Computed properties of Cs2TlInI4 (P2/m)

This crystal was derived from K2TlInBr4 (P2/m) by replacing K by Cs, then replacing Br by I.

How was it computed?
HSE06: hybrid DFT (our DFT code), gave the structure
r2SCAN: meta-GGA DFT (our DFT code), relaxed for itself
PET-OMat-S: machine-learned potential, relaxed for itself

Computing times, on virtual CPUs of a shared Intel Xeon server
Method | k-points | One run
HSE06 (our DFT code) | 3×5×3 | 68 s on 4 CPUs
r2SCAN (our DFT code) | 3×5×3 | 2.6 min on 1 CPU
MS2 (VASP) | 3×5×3 | not given
mTASK (VASP) | 3×5×3 | not given
DD-r2SCANH (our DFT code) | 2×3×2 | 96 s on 2 CPUs
PET-OMat-S | n/a | under 1 s on 1 CPU
One run is the wall time to compute the 8-atom cell from scratch, at fixed geometry with those k-points, plus any analysis of its bands, orbitals and charges, which differs between methods. One run of DD-r2SCANH (our DFT code) leaves out the run for its permittivity.

Spin-orbit coupling is left out of the properties listed below, though the crystal holds I and Tl. The formation energy's elemental references include the I2 molecule.

Where are the atoms?
The crystal is monoclinic (P2/m). Its primitive cell in fractional coordinates:
a, b, c = 9.108, 5.26, 9.135 Å; α, β, γ = 90°, 109.42°, 90°
Cs 0 0 0
Cs 0.5 0.5 0
I 0.2425 0 0.7246
I 0.7575 0 0.2754
I 0.2597 0.5 0.276
I 0.7403 0.5 0.724
In 0.5 0 0.5
Tl 0 0.5 0.5

What does the calculation predict?
Property | Method and value
Band gap (eV) | HSE06 gives 3.30, r2SCAN gives 2.86
Formation energy (eV/atom) | HSE06 gives −1.214, r2SCAN gives −1.308, PET-OMat-S gives −1.169
Volume per atom (Å³) | HSE06 gives 51.59, r2SCAN gives 50.69, PET-OMat-S gives 52.12
Bulk modulus (GPa) | PET-OMat-S gives 11
Harmonic-mean electron mass (m_e) | r2SCAN gives 0.465

In HSE06 the gap is indirect. mTASK in the program VASP disagrees on the harmonic-mean electron mass, giving 0.715 m_e. LDA in the program GPAW disagrees on the volume per atom, giving 44.57 Å³.

What is known of its stability?
At 0 K, HSE06 finds no imaginary vibration at the zone centre, though PBEsol in our DFT code finds a vibration that is very soft or unstable.